Relaxed structures: W3Si

In W3Si, one Si atom in 8 was replaced by Al or Zn. All runs used one cell of 32 atoms, in which the atoms and the lattice relaxed.

W3Si (Pm-3n), relaxed in r2SCAN+D3(BJ):
{"group": "Pm-3n", "cell": {"a": 4.895}, "sites": [["Si", "2a", 0, 0, 0], ["W", "6d", 0, 0.25, 0.5]]}

W3Si (Pm-3n), relaxed in HSE12s:
{"group": "Pm-3n", "cell": {"a": 4.896}, "sites": [["Si", "2a", 0, 0, 0], ["W", "6d", 0, 0.25, 0.5]]}

Al substituting for Si in W3Si (Pm-3n), 1 in 8, relaxed in r2SCAN:
{"group": "Im-3", "cell": {"a": 9.842}, "sites": [["Al", "2a", 0, 0, 0], ["Si", "6b", 0, 0, 0.5], ["Si", "8c", 0.25, 0.25, 0.25], ["W", "24g", 0, 0.1252, 0.2517], ["W", "24g", 0, 0.375, 0.2497]]}

Al substituting for Si in W3Si (Pm-3n), 1 in 8, relaxed in PBEsol:
{"group": "Im-3", "cell": {"a": 9.813}, "sites": [["Al", "2a", 0, 0, 0], ["Si", "6b", 0, 0, 0.5], ["Si", "8c", 0.25, 0.25, 0.25], ["W", "24g", 0, 0.1252, 0.2516], ["W", "24g", 0, 0.375, 0.2497]]}

Al substituting for Si in W3Si (Pm-3n), 1 in 8, relaxed in r2SCAN+D3(BJ):
{"group": "Im-3", "cell": {"a": 9.804}, "sites": [["Al", "2a", 0, 0, 0], ["Si", "6b", 0, 0, 0.5], ["Si", "8c", 0.25, 0.25, 0.25], ["W", "24g", 0, 0.1252, 0.2516], ["W", "24g", 0, 0.375, 0.2497]]}

Al substituting for Si in W3Si (Pm-3n), 1 in 8, relaxed in HSE06:
{"group": "Im-3", "cell": {"a": 9.823}, "sites": [["Al", "2a", 0, 0, 0], ["Si", "6b", 0, 0, 0.5], ["Si", "8c", 0.25, 0.25, 0.25], ["W", "24g", 0, 0.1252, 0.2516], ["W", "24g", 0, 0.375, 0.2497]]}

Al substituting for Si in W3Si (Pm-3n), 1 in 8, relaxed in HSE12s:
{"group": "Im-3", "cell": {"a": 9.806}, "sites": [["Al", "2a", 0, 0, 0], ["Si", "6b", 0, 0, 0.5], ["Si", "8c", 0.25, 0.25, 0.25], ["W", "24g", 0, 0.1252, 0.2516], ["W", "24g", 0, 0.375, 0.2497]]}

Zn substituting for Si in W3Si (Pm-3n), 1 in 8, relaxed in r2SCAN:
{"group": "Im-3", "cell": {"a": 9.834}, "sites": [["Si", "6b", 0, 0, 0.5], ["Si", "8c", 0.25, 0.25, 0.25], ["W", "24g", 0, 0.1253, 0.251], ["W", "24g", 0, 0.3749, 0.2501], ["Zn", "2a", 0, 0, 0]]}

Zn substituting for Si in W3Si (Pm-3n), 1 in 8, relaxed in PBEsol:
{"group": "Im-3", "cell": {"a": 9.804}, "sites": [["Si", "6b", 0, 0, 0.5], ["Si", "8c", 0.25, 0.25, 0.25], ["W", "24g", 0, 0.1253, 0.2509], ["W", "24g", 0, 0.375, 0.2501], ["Zn", "2a", 0, 0, 0]]}

Zn substituting for Si in W3Si (Pm-3n), 1 in 8, relaxed in r2SCAN+D3(BJ):
{"group": "Im-3", "cell": {"a": 9.796}, "sites": [["Si", "6b", 0, 0, 0.5], ["Si", "8c", 0.25, 0.25, 0.25], ["W", "24g", 0, 0.1253, 0.2509], ["W", "24g", 0, 0.375, 0.2501], ["Zn", "2a", 0, 0, 0]]}

Zn substituting for Si in W3Si (Pm-3n), 1 in 8, relaxed in HSE06:
{"group": "Im-3", "cell": {"a": 9.817}, "sites": [["Si", "6b", 0, 0, 0.5], ["Si", "8c", 0.25, 0.25, 0.25], ["W", "24g", 0, 0.1254, 0.251], ["W", "24g", 0, 0.3749, 0.2501], ["Zn", "2a", 0, 0, 0]]}

Zn substituting for Si in W3Si (Pm-3n), 1 in 8, relaxed in HSE12s:
{"group": "Im-3", "cell": {"a": 9.8}, "sites": [["Si", "6b", 0, 0, 0.5], ["Si", "8c", 0.25, 0.25, 0.25], ["W", "24g", 0, 0.1254, 0.2511], ["W", "24g", 0, 0.375, 0.2501], ["Zn", "2a", 0, 0, 0]]}
